Crystal record: GaAlSbBi (R3m)

The starting structure is that of AlSb (F-43m), with half of the Sb replaced by Bi and half of the Al replaced by Ga in one ordered arrangement.

The geometry is from PBE (VASP, 450 eV cutoff) under symmetry constraints. Values from the machine-learned potential MACE-MPA-0 follow a separate relaxation.

Computing times, on virtual CPUs of a shared server
Method | k-points | One run
PBE (VASP) | 7×7×7 | 44 s on 1 CPU
MACE-MPA-0 | n/a | under 1 s on 1 CPU
One run is the wall time to compute the 4-atom cell from scratch, at fixed geometry with those k-points, plus any analysis of its bands, orbitals and charges, which differs between methods.

The crystal is trigonal (R3m). Its primitive cell in extended XYZ format, in Å:
4
Lattice="2.2383 3.8769 0 -2.2383 3.8769 0 0 -2.5846 7.3083" pbc="T T T"
Al 0 2.585 3.694
Ga 0 5.169 7.266
Sb 0 2.585 6.398
Bi 0 0 2.74

Method | Formation energy (eV/atom) | Volume per atom (Å³) | Bulk modulus (GPa) | Highest TO phonon at Γ (cm⁻¹)
PBE | −0.046 | 31.71 | 41 | 295
MACE-MPA-0 | −0.059 | 31.51 | 50 | 268

It has no band gap in PBE.

At 0 K, PBE finds no imaginary vibration at the zone centre.